Crystal record: Cu2Co2In3Sn (Pmm2)

This crystal was built from Ni2Au2In3Sn (Pmm2; itself made from Au4In3Sn by substitution) by replacing Ni by Cu, then replacing Au by Co.

r2SCAN: meta-GGA DFT (VASP), gave the structure
PBEsol: plane-wave DFT (VASP), relaxed for itself
MACE-MPA-0: machine-learned potential, relaxed for itself

Computing times, on virtual CPUs of a shared Intel Xeon server
Method | k-points | One run
r2SCAN (VASP) | 11×10×4 | not given
r2SCAN (GPAW) | 11×10×4 | 20 min on 8 CPUs
PBEsol (VASP) | 11×10×4 | not given
MACE-MPA-0 | n/a | under 1 s on 1 CPU
PBEsol+DMFT (w2dynamics) | 10×8×4 | not given
One run is the wall time to compute the 8-atom cell from scratch, at fixed geometry with those k-points, plus any analysis of its bands, orbitals and charges, which differs between methods. DMFT's k-points and times are for primitive cells, which can have fewer atoms, and one run covers its bands and all the iterations of its loop.

r2SCAN tends to overstate a metal's moments. The density of states is a broadened average over interpolated bands, and can be 20% or more from the value at the Fermi level itself. The spins were started parallel, and another order may lie lower.

The crystal is orthorhombic (Pmm2). Its primitive cell in extended XYZ format, in Å:
8
Lattice="3.4281 0 0 0 4.0493 0 0 0 9.8692" pbc="T T T"
Cu 0 2.025 5.629
Cu 0 0 4.203
In 0 2.025 8.423
In 0 0 1.419
In 1.714 0 6.483
Sn 1.714 2.025 3.413
Co 1.714 2.025 0.711
Co 1.714 0 9.196

Property | r2SCAN | PBEsol | MACE-MPA-0
Formation energy (eV/atom) | 0.123 | 0.083 | 0.104
Spin moment per atom (μB) | 0.34 | 0.24 | n/a
Volume per atom (Å³) | 17.12 | 16.52 | 17.48
Bulk modulus (GPa) | n/a | n/a | 78
Density of states at E_F (states/eV per atom) | 0.48 | 0.72 | n/a

It has no band gap in r2SCAN. Dynamical mean-field theory (PBEsol+DMFT in w2dynamics; U = 7.3 eV and J = 0.88 eV on Co d) describes the paramagnet at 600 K. Such results depend on U and J. The paramagnet is a Fermi liquid. It has a mass enhancement of 2.1 and unscreened d moments of up to 0.7 μB.

At 0 K, MACE-MPA-0 finds it unstable, with imaginary vibration in a supercell of 64 atoms (down to 27i cm⁻¹). In r2SCAN it is unstable against its elements.